Relaxed structures: Zr5C2N3

Biaxial strain was applied to Zr5C2N3 in the (0001) plane. Positive strain is tensile. Indices refer to the conventional cell of the ordered crystal (R-3m). On the cubic axes of the simpler crystal in which C and N aren't told apart, (0001) is of the type {111}. The atoms and the rest of the lattice relaxed, so that the only stress is the imposed one.

Zr5C2N3 (R-3m), -2.4% biaxial strain in the (0001) plane, relaxed in PBEsol (Quantum ESPRESSO):
{"group": "R-3m", "cell": {"a": 3.18, "c": 40.461}, "sites": [["C", "6c", 0, 0, 0.0999], ["N", "3b", 0, 0, 0.5], ["N", "6c", 0, 0, 0.301], ["Zr", "3a", 0, 0, 0], ["Zr", "6c", 0, 0, 0.2006], ["Zr", "6c", 0, 0, 0.3999]]}

Zr5C2N3 (R-3m), -1.2% biaxial strain in the (0001) plane, relaxed in PBEsol (Quantum ESPRESSO):
{"group": "R-3m", "cell": {"a": 3.219, "c": 40.128}, "sites": [["C", "6c", 0, 0, 0.0999], ["N", "3b", 0, 0, 0.5], ["N", "6c", 0, 0, 0.3011], ["Zr", "3a", 0, 0, 0], ["Zr", "6c", 0, 0, 0.2006], ["Zr", "6c", 0, 0, 0.3999]]}

Zr5C2N3 (R-3m), +1.2% biaxial strain in the (0001) plane, relaxed in PBEsol (Quantum ESPRESSO):
{"group": "R-3m", "cell": {"a": 3.297, "c": 39.509}, "sites": [["C", "6c", 0, 0, 0.0998], ["N", "3b", 0, 0, 0.5], ["N", "6c", 0, 0, 0.3013], ["Zr", "3a", 0, 0, 0], ["Zr", "6c", 0, 0, 0.2006], ["Zr", "6c", 0, 0, 0.3998]]}

Zr5C2N3 (R-3m), +2.4% biaxial strain in the (0001) plane, relaxed in PBEsol (Quantum ESPRESSO):
{"group": "R-3m", "cell": {"a": 3.336, "c": 39.213}, "sites": [["C", "6c", 0, 0, 0.0998], ["N", "3b", 0, 0, 0.5], ["N", "6c", 0, 0, 0.3014], ["Zr", "3a", 0, 0, 0], ["Zr", "6c", 0, 0, 0.2006], ["Zr", "6c", 0, 0, 0.3998]]}

Zr5C2N3 (R-3m), +2.4% biaxial strain in the (0001) plane, other dimensions held, relaxed in PBEsol (Quantum ESPRESSO):
{"group": "R-3m", "cell": {"a": 3.336, "c": 39.812}, "sites": [["C", "6c", 0, 0, 0.0998], ["N", "3b", 0, 0, 0.5], ["N", "6c", 0, 0, 0.3014], ["Zr", "3a", 0, 0, 0], ["Zr", "6c", 0, 0, 0.2007], ["Zr", "6c", 0, 0, 0.3999]]}
